Relaxed structures: FeSi

The amount of P in FeSi was varied, by putting it in place of one Si atom in cells of 32, 16 and 8 atoms. In each cell the atoms and the lattice relaxed.

P substituting for Si in FeSi (P213), 6.25% P, spin-polarized, relaxed in PBEsol (GPAW):
{"group": "R3", "cell": {"a": 12.52, "c": 7.632}, "sites": [["Fe", "3a", 0, 0, 0.8723], ["Fe", "9b", 0.0003, 0.5002, 0.8616], ["Fe", "9b", 0.0076, 0.1266, 0.375], ["Fe", "9b", 0.009, 0.6288, 0.3789], ["Fe", "9b", 0.037, 0.2117, 0.7117], ["Fe", "9b", 0.1755, 0.4633, 0.7138], ["P", "3a", 0, 0, 0.1628], ["Si", "9b", 0.0528, 0.3558, 0.9475], ["Si", "9b", 0.0536, 0.8546, 0.9456], ["Si", "9b", 0.1364, 0.1137, 0.6139], ["Si", "9b", 0.1419, 0.6971, 0.9481], ["Si", "9b", 0.1663, 0.3337, 0.4921]]}

P substituting for Si in FeSi (P213), 12.5% P, spin-polarized, relaxed in PBEsol (GPAW):
{"group": "R3", "cell": {"a": 6.265, "c": 15.208}, "sites": [["Fe", "3a", 0, 0, 0.4346], ["Fe", "3a", 0, 0, 0.9311], ["Fe", "9b", 0.0147, 0.2524, 0.6878], ["Fe", "9b", 0.02, 0.2616, 0.1896], ["P", "3a", 0, 0, 0.5808], ["Si", "3a", 0, 0, 0.0797], ["Si", "9b", 0.1061, 0.7081, 0.4731], ["Si", "9b", 0.1113, 0.7169, 0.9741]]}

P substituting for Si in FeSi (P213), 25% P, spin-polarized, relaxed in PBEsol (GPAW):
{"group": "R3", "cell": {"a": 6.284, "c": 7.545}, "sites": [["Fe", "3a", 0, 0, 0.1301], ["Fe", "9b", 0.0172, 0.7631, 0.6251], ["P", "3a", 0, 0, 0.8376], ["Si", "9b", 0.1118, 0.3983, 0.0523]]}
